Relaxed structures: InGa6As7

In InGa6As7, every In atom was replaced by Al, Sc or Y. Each began in the structure of InGa6As7, and the atoms and the lattice relaxed within its symmetry.

AlGa6As7 (R3m), relaxed in HSE06 (VASP):
{"group": "R3m", "cell": {"a": 4.014, "c": 68.798}, "sites": [["Al", "3a", 0, 0, 0.0001], ["As", "3a", 0, 0, 0.1071], ["As", "3a", 0, 0, 0.25], ["As", "3a", 0, 0, 0.3928], ["As", "3a", 0, 0, 0.5357], ["As", "3a", 0, 0, 0.6785], ["As", "3a", 0, 0, 0.8214], ["As", "3a", 0, 0, 0.9643], ["Ga", "3a", 0, 0, 0.1429], ["Ga", "3a", 0, 0, 0.2857], ["Ga", "3a", 0, 0, 0.4286], ["Ga", "3a", 0, 0, 0.5715], ["Ga", "3a", 0, 0, 0.7143], ["Ga", "3a", 0, 0, 0.8572]]}

ScGa6As7 (R3m), relaxed in PBEsol (VASP):
{"group": "R3m", "cell": {"a": 4.021, "c": 70.122}, "sites": [["As", "3a", 0, 0, 0.0385], ["As", "3a", 0, 0, 0.1785], ["As", "3a", 0, 0, 0.3179], ["As", "3a", 0, 0, 0.4653], ["As", "3a", 0, 0, 0.6049], ["As", "3a", 0, 0, 0.7522], ["As", "3a", 0, 0, 0.8917], ["Ga", "3a", 0, 0, 0.1435], ["Ga", "3a", 0, 0, 0.283], ["Ga", "3a", 0, 0, 0.4303], ["Ga", "3a", 0, 0, 0.5699], ["Ga", "3a", 0, 0, 0.7172], ["Ga", "3a", 0, 0, 0.8567], ["Sc", "3a", 0, 0, 0.0004]]}

ScGa6As7 (R3m), relaxed in r2SCAN (VASP):
{"group": "R3m", "cell": {"a": 4.031, "c": 70.22}, "sites": [["As", "3a", 0, 0, 0.0386], ["As", "3a", 0, 0, 0.1785], ["As", "3a", 0, 0, 0.3178], ["As", "3a", 0, 0, 0.4654], ["As", "3a", 0, 0, 0.6048], ["As", "3a", 0, 0, 0.7523], ["As", "3a", 0, 0, 0.8917], ["Ga", "3a", 0, 0, 0.1435], ["Ga", "3a", 0, 0, 0.2829], ["Ga", "3a", 0, 0, 0.4303], ["Ga", "3a", 0, 0, 0.5698], ["Ga", "3a", 0, 0, 0.7173], ["Ga", "3a", 0, 0, 0.8567], ["Sc", "3a", 0, 0, 0.0004]]}

YGa6As7 (R3m), unstable to distortion according to a learned potential, relaxed in PBEsol (VASP):
{"group": "R3m", "cell": {"a": 4.041, "c": 71.159}, "sites": [["As", "3a", 0, 0, 0.0407], ["As", "3a", 0, 0, 0.1785], ["As", "3a", 0, 0, 0.3154], ["As", "3a", 0, 0, 0.4661], ["As", "3a", 0, 0, 0.6033], ["As", "3a", 0, 0, 0.7537], ["As", "3a", 0, 0, 0.8909], ["Ga", "3a", 0, 0, 0.1439], ["Ga", "3a", 0, 0, 0.281], ["Ga", "3a", 0, 0, 0.4315], ["Ga", "3a", 0, 0, 0.5687], ["Ga", "3a", 0, 0, 0.7192], ["Ga", "3a", 0, 0, 0.8563], ["Y", "3a", 0, 0, 0.0008]]}

YGa6As7 (R3m), unstable to distortion according to a learned potential, relaxed in r2SCAN (VASP):
{"group": "R3m", "cell": {"a": 4.054, "c": 71.264}, "sites": [["As", "3a", 0, 0, 0.0408], ["As", "3a", 0, 0, 0.1784], ["As", "3a", 0, 0, 0.3154], ["As", "3a", 0, 0, 0.4661], ["As", "3a", 0, 0, 0.6032], ["As", "3a", 0, 0, 0.7538], ["As", "3a", 0, 0, 0.8908], ["Ga", "3a", 0, 0, 0.1439], ["Ga", "3a", 0, 0, 0.281], ["Ga", "3a", 0, 0, 0.4315], ["Ga", "3a", 0, 0, 0.5687], ["Ga", "3a", 0, 0, 0.7193], ["Ga", "3a", 0, 0, 0.8563], ["Y", "3a", 0, 0, 0.0007]]}
